Trigonal InB4NP4 from first principles

This crystal was derived from GaB4NP4 (R3m; itself made from BP by substitution) by replacing Ga by In.

Method
The geometry is from r2SCAN (our DFT code, 500 eV cutoff) under symmetry constraints. Values from the hybrid HSE06 (our DFT code), PBEsol (VASP) and the machine-learned potential MACE-MPA-0 follow a separate relaxation.

Computing times, on virtual CPUs of a shared AMD EPYC server
Method | k-points | One run
r2SCAN (our DFT code) | 10×10×10 | 1.7 min on 1 CPU
r2SCAN (VASP) | 10×10×10 | not given
PBEsol (VASP) | 10×10×10 | not given
MS2 (VASP) | 10×10×10 | not given
SCAN+rVV10 (VASP) | 10×10×10 | not given
HISS (our DFT code) | 10×10×10 | 82 s on 12 CPUs
HSE06 (our DFT code) | 10×10×10 | 85 s on 12 CPUs
MACE-MPA-0 | n/a | under 1 s on 1 CPU
One run is the wall time to compute the 10-atom cell from scratch, at fixed geometry with those k-points, plus any analysis of its bands, orbitals and charges, which differs between methods.

A machine-learned potential finds that this structure, once disturbed, distorts and gains at least 172 meV per atom. The formation energy's elemental references include orthorhombic P. HSE06 tends to make a metal's bands too wide and its moments too large, so a GGA is often nearer to measurement. The density of states is a broadened average over interpolated bands, and can be 20% or more from the value at the Fermi level itself.

Structure
The crystal is trigonal (R3m). Its primitive cell in extended XYZ format, in Å:
10
Lattice="1.5221 2.6363 0 -1.5221 2.6363 0 0 -1.7575 16.0234" pbc="T T T"
B 0 1.758 4.297
B 0 3.515 7.007
B 0 0 9.084
B 0 1.758 11.734
N 0 3.515 8.571
P 0 0 3.582
P 0 1.758 6.234
P 0 0 11.034
P 0 1.758 13.672
In 0 0 0.897

Properties
Method | Formation energy (eV/atom) | Volume per atom (Å³) | Bulk modulus (GPa) | Density of states at E_F (states/eV per atom)
r2SCAN | −0.139 | 12.86 | n/a | 0.13
HSE06 | −0.109 | 12.57 | n/a | 0.11
PBEsol | −0.147 | 12.44 | n/a | 0.14
MACE-MPA-0 | −0.106 | 13.15 | 71 | n/a

It has no band gap in r2SCAN, and the states at the Fermi level are mainly P p and In s. It has none in HISS or HSE06 either. PBEsol+SOC in our DFT code has no result, as its relaxation didn't settle in 14 steps.

Stability
At 0 K, MACE-MPA-0 finds it unstable, with imaginary vibration in a supercell of 40 atoms (down to 283i cm⁻¹).